Relaxed structures: Li2ScMnSe4

In Li2ScMnSe4, every Sc atom was replaced by Ga, In or Lu. Each began in the structure of Li2ScMnSe4, and the atoms and the lattice relaxed within its symmetry.

Li2ScMnSe4 (P2/m), spin-polarized, relaxed in PBEsol (GPAW):
{"group": "P2/m", "cell": {"a": 6.439, "b": 3.75, "c": 6.659, "beta": 108.7}, "sites": [["Li", "1a", 0, 0, 0], ["Li", "1e", 0.5, 0.5, 0], ["Mn", "1f", 0, 0.5, 0.5], ["Sc", "1g", 0.5, 0, 0.5], ["Se", "2m", 0.2352, 0, 0.7353], ["Se", "2n", 0.2416, 0.5, 0.2611]]}

Li2GaMnSe4 (P2/m), spin-polarized, relaxed in PBEsol (GPAW):
{"group": "P2/m", "cell": {"a": 6.397, "b": 3.671, "c": 6.64, "beta": 108.45}, "sites": [["Ga", "1g", 0.5, 0, 0.5], ["Li", "1a", 0, 0, 0], ["Li", "1e", 0.5, 0.5, 0], ["Mn", "1f", 0, 0.5, 0.5], ["Se", "2m", 0.2388, 0, 0.7274], ["Se", "2n", 0.2477, 0.5, 0.2722]]}

Li2InMnSe4 (P2/m), spin-polarized, relaxed in PBEsol (GPAW):
{"group": "P2/m", "cell": {"a": 6.575, "b": 3.786, "c": 6.688, "beta": 109.03}, "sites": [["In", "1g", 0.5, 0, 0.5], ["Li", "1a", 0, 0, 0], ["Li", "1e", 0.5, 0.5, 0], ["Mn", "1f", 0, 0.5, 0.5], ["Se", "2m", 0.2306, 0, 0.7341], ["Se", "2n", 0.2339, 0.5, 0.2603]]}

Li2LuMnSe4 (P2/m), spin-polarized, relaxed in PBEsol (GPAW):
{"group": "P2/m", "cell": {"a": 6.556, "b": 3.817, "c": 6.69, "beta": 108.91}, "sites": [["Li", "1a", 0, 0, 0], ["Li", "1e", 0.5, 0.5, 0], ["Lu", "1g", 0.5, 0, 0.5], ["Mn", "1f", 0, 0.5, 0.5], ["Se", "2m", 0.2285, 0, 0.7378], ["Se", "2n", 0.2327, 0.5, 0.2542]]}

Li2GaMnSe4 (P2/m), held on the lattice of Li2ScMnSe4, spin-polarized, relaxed in r2SCAN (VASP):
{"group": "P2/m", "cell": {"a": 6.54, "b": 3.806, "c": 6.707, "beta": 108.81}, "sites": [["Ga", "1g", 0.5, 0, 0.5], ["Li", "1a", 0, 0, 0], ["Li", "1e", 0.5, 0.5, 0], ["Mn", "1f", 0, 0.5, 0.5], ["Se", "2m", 0.2466, 0, 0.7287], ["Se", "2n", 0.2569, 0.5, 0.2723]]}

Li2GaMnSe4 (P2/m), held on the lattice of Li2ScMnSe4, spin-polarized, relaxed in PBEsol (GPAW):
{"group": "P2/m", "cell": {"a": 6.439, "b": 3.749, "c": 6.659, "beta": 108.68}, "sites": [["Ga", "1g", 0.5, 0, 0.5], ["Li", "1a", 0, 0, 0], ["Li", "1e", 0.5, 0.5, 0], ["Mn", "1f", 0, 0.5, 0.5], ["Se", "2m", 0.2386, 0, 0.7251], ["Se", "2n", 0.2477, 0.5, 0.2742]]}
